Relaxed structures: HfTi3O8

In HfTi3O8, every Ti atom was replaced by Ge, Zr or Sn. Each began in the structure of HfTi3O8, and the atoms and the lattice relaxed within its symmetry.

HfGe3O8 (P2), relaxed in PBEsol (VASP):
{"group": "P2", "cell": {"a": 4.546, "b": 5.348, "c": 4.894, "beta": 92.91}, "sites": [["Ge", "1a", 0, 0.8395, 0], ["Ge", "1b", 0, 0.1697, 0.5], ["Ge", "1c", 0.5, 0.3292, 0], ["Hf", "1d", 0.5, 0.6956, 0.5], ["O", "2e", 0.1991, 0.8972, 0.6883], ["O", "2e", 0.2489, 0.1015, 0.1844], ["O", "2e", 0.265, 0.6013, 0.1511], ["O", "2e", 0.2671, 0.383, 0.6712]]}

HfSn3O8 (P2), held on the lattice of HfTi3O8, relaxed in PBEsol (VASP):
{"group": "P2", "cell": {"a": 4.635, "b": 5.547, "c": 4.959, "beta": 90.91}, "sites": [["Hf", "1d", 0.5, 0.6982, 0.5], ["O", "2e", 0.2286, 0.9106, 0.6831], ["O", "2e", 0.2512, 0.0821, 0.1892], ["O", "2e", 0.2611, 0.5851, 0.1821], ["O", "2e", 0.2635, 0.4134, 0.6781], ["Sn", "1a", 0, 0.8163, 0], ["Sn", "1b", 0, 0.1871, 0.5], ["Sn", "1c", 0.5, 0.3158, 0]]}
